Relaxed structures: NaBaSb

In NaBaSb, every Sb atom was replaced by As or Bi. Each began in the structure of NaBaSb, and the atoms and the lattice relaxed within its symmetry.

NaBaSb (F-43m), relaxed in r2SCAN (VASP):
{"group": "F-43m", "cell": {"a": 7.922}, "sites": [["Ba", "4b", 0, 0, 0.5], ["Na", "4a", 0, 0, 0], ["Sb", "4c", 0.25, 0.25, 0.25]]}

NaBaSb (F-43m), relaxed in PBEsol (VASP):
{"group": "F-43m", "cell": {"a": 7.822}, "sites": [["Ba", "4b", 0, 0, 0.5], ["Na", "4a", 0, 0, 0], ["Sb", "4c", 0.25, 0.25, 0.25]]}

NaBaSb (F-43m), relaxed in PBEsol+D3(BJ) (Quantum ESPRESSO):
{"group": "F-43m", "cell": {"a": 7.698}, "sites": [["Ba", "4b", 0, 0, 0.5], ["Na", "4a", 0, 0, 0], ["Sb", "4c", 0.25, 0.25, 0.25]]}

NaBaSb (F-43m), relaxed in MS2 (GPAW):
{"group": "F-43m", "cell": {"a": 7.876}, "sites": [["Ba", "4b", 0, 0, 0.5], ["Na", "4a", 0, 0, 0], ["Sb", "4c", 0.25, 0.25, 0.25]]}

NaBaSb (F-43m), relaxed in vdW-DF-C09 (SIESTA):
{"group": "F-43m", "cell": {"a": 7.818}, "sites": [["Ba", "4b", 0, 0, 0.5], ["Na", "4a", 0, 0, 0], ["Sb", "4c", 0.25, 0.25, 0.25]]}

NaBaAs (F-43m), relaxed in PBEsol (VASP):
{"group": "F-43m", "cell": {"a": 7.406}, "sites": [["As", "4c", 0.25, 0.25, 0.25], ["Ba", "4b", 0, 0, 0.5], ["Na", "4a", 0, 0, 0]]}

NaBaAs (F-43m), relaxed in PBEsol+D3(BJ) (Quantum ESPRESSO):
{"group": "F-43m", "cell": {"a": 7.296}, "sites": [["As", "4c", 0.25, 0.25, 0.25], ["Ba", "4b", 0, 0, 0.5], ["Na", "4a", 0, 0, 0]]}

NaBaAs (F-43m), relaxed in MS2 (GPAW):
{"group": "F-43m", "cell": {"a": 7.46}, "sites": [["As", "4c", 0.25, 0.25, 0.25], ["Ba", "4b", 0, 0, 0.5], ["Na", "4a", 0, 0, 0]]}

NaBaAs (F-43m), relaxed in vdW-DF-C09 (SIESTA):
{"group": "F-43m", "cell": {"a": 7.413}, "sites": [["As", "4c", 0.25, 0.25, 0.25], ["Ba", "4b", 0, 0, 0.5], ["Na", "4a", 0, 0, 0]]}

NaBaBi (F-43m), relaxed in PBEsol (VASP):
{"group": "F-43m", "cell": {"a": 7.938}, "sites": [["Ba", "4b", 0, 0, 0.5], ["Bi", "4c", 0.25, 0.25, 0.25], ["Na", "4a", 0, 0, 0]]}

NaBaBi (F-43m), relaxed in PBEsol+D3(BJ) (Quantum ESPRESSO):
{"group": "F-43m", "cell": {"a": 7.813}, "sites": [["Ba", "4b", 0, 0, 0.5], ["Bi", "4c", 0.25, 0.25, 0.25], ["Na", "4a", 0, 0, 0]]}

NaBaBi (F-43m), relaxed in MS2 (GPAW):
{"group": "F-43m", "cell": {"a": 8.002}, "sites": [["Ba", "4b", 0, 0, 0.5], ["Bi", "4c", 0.25, 0.25, 0.25], ["Na", "4a", 0, 0, 0]]}

NaBaBi (F-43m), relaxed in vdW-DF-C09 (SIESTA):
{"group": "F-43m", "cell": {"a": 7.932}, "sites": [["Ba", "4b", 0, 0, 0.5], ["Bi", "4c", 0.25, 0.25, 0.25], ["Na", "4a", 0, 0, 0]]}

NaBaAs (F-43m), held on the lattice of NaBaSb, relaxed in r2SCAN (VASP):
{"group": "F-43m", "cell": {"a": 7.921}, "sites": [["As", "4c", 0.25, 0.25, 0.25], ["Ba", "4b", 0, 0, 0.5], ["Na", "4a", 0, 0, 0]]}

NaBaAs (F-43m), held on the lattice of NaBaSb, relaxed in PBEsol (VASP):
{"group": "F-43m", "cell": {"a": 7.822}, "sites": [["As", "4c", 0.25, 0.25, 0.25], ["Ba", "4b", 0, 0, 0.5], ["Na", "4a", 0, 0, 0]]}

NaBaAs (F-43m), held on the lattice of NaBaSb, relaxed in PBEsol+D3(BJ) (Quantum ESPRESSO):
{"group": "F-43m", "cell": {"a": 7.699}, "sites": [["As", "4c", 0.25, 0.25, 0.25], ["Ba", "4b", 0, 0, 0.5], ["Na", "4a", 0, 0, 0]]}

NaBaAs (F-43m), held on the lattice of NaBaSb, relaxed in MS2 (GPAW):
{"group": "F-43m", "cell": {"a": 7.876}, "sites": [["As", "4c", 0.25, 0.25, 0.25], ["Ba", "4b", 0, 0, 0.5], ["Na", "4a", 0, 0, 0]]}

NaBaAs (F-43m), held on the lattice of NaBaSb, relaxed in vdW-DF-C09 (SIESTA):
{"group": "F-43m", "cell": {"a": 7.819}, "sites": [["As", "4c", 0.25, 0.25, 0.25], ["Ba", "4b", 0, 0, 0.5], ["Na", "4a", 0, 0, 0]]}
